Na2CdI4 (I-42m)

Na2CdI4 was modelled from Ag2CdI4 (I-42m) by replacing Ag by Na.

HSE06: hybrid DFT (our DFT code), gave the structure
r2SCAN: meta-GGA DFT (our DFT code), relaxed for itself
B3LYP+SOC: hybrid DFT (our DFT code), relaxed for itself
PET-OMat-S: machine-learned potential, relaxed for itself

Computing times, on virtual CPUs of a shared AMD EPYC server
Method | k-points | One run
HSE06 (our DFT code) | 5×5×5 | 83 s on 6 CPUs
r2SCAN (our DFT code) | 5×5×5 | 73 s on 1 CPU
B3LYP+SOC (our DFT code) | 3×3×3 | 3.1 min on 6 CPUs
PET-OMat-S | n/a | under 1 s on 1 CPU
One run is the wall time to compute the 7-atom cell from scratch, at fixed geometry with those k-points, plus any analysis of its bands, orbitals and charges, which differs between methods. Semilocal runs correct the energies, forces and stresses of B3LYP+SOC (our DFT code) for a coarse k-mesh, and a single run's time leaves them out.

The cell's proportions changed by 28% as it relaxed. The formation energy's elemental references include the I2 molecule. B3LYP is a global hybrid with parameters that were fitted to molecules.

Tetragonal, I-42m (No. 121), with a = 7.485 Å, c = 12.205 Å
Na 4d (0, 1/2, 1/4)
Cd 2a (0, 0, 0)
I 8i (0.227, 0.227, 0.1200)

Na has 4 I at 3.10 Å; Cd has 4 I at 2.81 Å.

Property | HSE06 | r2SCAN | B3LYP+SOC | PET-OMat-S
Band gap (eV) | 4.23 | 3.65 | 4.07 | n/a
Formation energy (eV/atom) | −1.171 | −1.242 | n/a | −1.086
Volume per atom (Å³) | 48.85 | 46.43 | 51.80 | 49.65
Bulk modulus (GPa) | n/a | n/a | 5 | 4
Harmonic-mean electron mass (m_e) | n/a | 0.486 | n/a | n/a
Harmonic-mean hole mass (m_e) | n/a | 1.29 | n/a | n/a
Shear modulus (GPa) | n/a | n/a | 2 | 1
Debye temperature from elasticity (K) | n/a | n/a | 71 | 58
Highest TO phonon at Γ (cm⁻¹) | 148 | 155 | 140 | 145

In HSE06 the gap is direct. LDA+SOC in our DFT code has no result, as it relaxes the crystal to another structure. Local-orbital PBEsol in the program SIESTA has no result, as it relaxes the crystal to another structure.

At 0 K, HSE06 finds no imaginary vibration at the zone centre, though PBEsol in our DFT code finds a vibration that is very soft or unstable.